Relaxed structures: HfTe2

In HfTe2, every Te atom was replaced by S or Se. Each began in the structure of HfTe2, and the atoms and the lattice relaxed within its symmetry.

HfTe2 (P63/mmc), relaxed in rev-vdW-DF2 (VASP):
{"group": "P6_3/mmc", "cell": {"a": 3.889, "c": 13.851}, "sites": [["Hf", "2c", "1/3", "2/3", 0.25], ["Te", "4f", "1/3", "2/3", 0.6172]]}

HfS2 (P63/mmc), relaxed in rev-vdW-DF2 (VASP):
{"group": "P6_3/mmc", "cell": {"a": 3.514, "c": 12.282}, "sites": [["Hf", "2c", "1/3", "2/3", 0.25], ["S", "4f", "1/3", "2/3", 0.6225]]}

HfSe2 (P63/mmc), relaxed in rev-vdW-DF2 (VASP):
{"group": "P6_3/mmc", "cell": {"a": 3.648, "c": 12.926}, "sites": [["Hf", "2c", "1/3", "2/3", 0.25], ["Se", "4f", "1/3", "2/3", 0.6201]]}
